Li2AuAs (Cmcm)

Li2AuAs was derived from Na2AuAs (Cmcm) by replacing Na by Li.

Method
r2SCAN: meta-GGA DFT (our DFT code), gave the structure
PBEsol: plane-wave DFT (our DFT code), relaxed for itself
PET-MAD-S 1.6: machine-learned potential, relaxed for itself

Computing times, on virtual CPUs of a shared Intel Xeon server
Method | k-points | One run
r2SCAN (our DFT code) | 5×5×5 | 60 s on 1 CPU
PBEsol (our DFT code) | 5×5×5 | 45 s on 1 CPU
rSCAN (VASP) | 5×5×5 | not given
HSE06 (our DFT code) | 3×3×3 | 79 s on 1 CPU
N12-SX (VASP) | 3×3×3 | not given
PET-MAD-S 1.6 | n/a | under 1 s on 1 CPU
One run is the wall time to compute the 8-atom cell from scratch, at fixed geometry with those k-points, plus any analysis of its bands, orbitals and charges, which differs between methods. Semilocal runs correct the energies, forces and stresses of HSE06 (our DFT code) for a coarse k-mesh, and a single run's time leaves them out.

Structure
The crystal is orthorhombic (Cmcm). Its primitive cell in POSCAR format:
Li2AuAs
1.0
3.8697 -3.2536 0
3.8697 3.2536 0
0 0 5.5989
Li As Au
4 2 2
Direct
0.8471 0.5228 0.25
0.1529 0.4772 0.75
0.5228 0.8471 0.75
0.4772 0.1529 0.25
0.3192 0.6808 0.25
0.6808 0.3192 0.75
0 0 0
0 0 0.5

Stability
At 0 K, r2SCAN finds it unstable, with imaginary vibration at the zone centre (down to 29i cm⁻¹), though PBEsol finds no imaginary vibration at the zone centre.

Properties
Property | Method and value
Formation energy (eV/atom) | r2SCAN gives −0.641, PBEsol gives −0.568, PET-MAD-S 1.6 gives −0.641
Volume per atom (Å³) | r2SCAN gives 17.62, PBEsol gives 16.98, PET-MAD-S 1.6 gives 17.54
Bulk modulus (GPa) | PBEsol gives 44
Shear modulus (GPa) | PBEsol gives 22
Debye temperature from elasticity (K) | PBEsol gives 231
Highest TO phonon at Γ (cm⁻¹) | r2SCAN gives 387, PBEsol gives 394, PET-MAD-S 1.6 gives 368

It has no band gap in r2SCAN. It has none in HSE06 either.